Relaxed structures: W5Ge3Si7

A uniaxial stress strained W5Ge3Si7 along [100]. Positive strain is tensile. Indices refer to the conventional cell of the ordered crystal (Fmm2). On the tetragonal axes of the simpler crystal in which Si and Ge aren't told apart, [100] is of the type <110>. The atoms and the rest of the lattice relaxed, so that the only stress is the imposed one.

W5Ge3Si7 (Fmm2), -2% uniaxial strain along [100], relaxed in PBE (VASP):
{"group": "Fmm2", "cell": {"a": 4.526, "b": 23.137, "c": 8.022}, "sites": [["Ge", "4a", 0, 0, 0.6671], ["Ge", "8c", 0, 0.1002, 0.1671], ["Si", "4a", 0, 0, 0.3392], ["Si", "8c", 0, 0.1019, 0.8368], ["Si", "8c", 0, 0.2002, 0.6637], ["Si", "8c", 0, 0.2015, 0.3345], ["W", "4a", 0, 0, 0.9971], ["W", "8c", 0, 0.1015, 0.4988], ["W", "8c", 0, 0.2011, 0.9975]]}

W5Ge3Si7 (Fmm2), -1% uniaxial strain along [100], relaxed in PBE (VASP):
{"group": "Fmm2", "cell": {"a": 4.572, "b": 23.113, "c": 8.006}, "sites": [["Ge", "4a", 0, 0, 0.6669], ["Ge", "8c", 0, 0.1002, 0.1668], ["Si", "4a", 0, 0, 0.3392], ["Si", "8c", 0, 0.1019, 0.8368], ["Si", "8c", 0, 0.2002, 0.6636], ["Si", "8c", 0, 0.2015, 0.3347], ["W", "4a", 0, 0, 0.9972], ["W", "8c", 0, 0.1015, 0.4989], ["W", "8c", 0, 0.2011, 0.9976]]}

W5Ge3Si7 (Fmm2), +1% uniaxial strain along [100], relaxed in PBE (VASP):
{"group": "Fmm2", "cell": {"a": 4.664, "b": 23.068, "c": 7.977}, "sites": [["Ge", "4a", 0, 0, 0.6664], ["Ge", "8c", 0, 0.1003, 0.1664], ["Si", "4a", 0, 0, 0.3392], ["Si", "8c", 0, 0.1018, 0.8368], ["Si", "8c", 0, 0.2002, 0.6635], ["Si", "8c", 0, 0.2015, 0.3351], ["W", "4a", 0, 0, 0.9973], ["W", "8c", 0, 0.1015, 0.4991], ["W", "8c", 0, 0.2011, 0.9976]]}

W5Ge3Si7 (Fmm2), +2% uniaxial strain along [100], relaxed in PBE (VASP):
{"group": "Fmm2", "cell": {"a": 4.71, "b": 23.045, "c": 7.964}, "sites": [["Ge", "4a", 0, 0, 0.6662], ["Ge", "8c", 0, 0.1003, 0.1662], ["Si", "4a", 0, 0, 0.3392], ["Si", "8c", 0, 0.1018, 0.8368], ["Si", "8c", 0, 0.2002, 0.6634], ["Si", "8c", 0, 0.2015, 0.3352], ["W", "4a", 0, 0, 0.9974], ["W", "8c", 0, 0.1015, 0.4992], ["W", "8c", 0, 0.2011, 0.9977]]}

W5Ge3Si7 (Fmm2), +2% uniaxial strain along [100], other dimensions held, relaxed in PBE (VASP):
{"group": "Fmm2", "cell": {"a": 4.71, "b": 23.09, "c": 7.99}, "sites": [["Ge", "4a", 0, 0, 0.6662], ["Ge", "8c", 0, 0.1003, 0.1662], ["Si", "4a", 0, 0, 0.3394], ["Si", "8c", 0, 0.1019, 0.837], ["Si", "8c", 0, 0.2002, 0.6633], ["Si", "8c", 0, 0.2015, 0.3353], ["W", "4a", 0, 0, 0.9973], ["W", "8c", 0, 0.1015, 0.4992], ["W", "8c", 0, 0.2011, 0.9976]]}
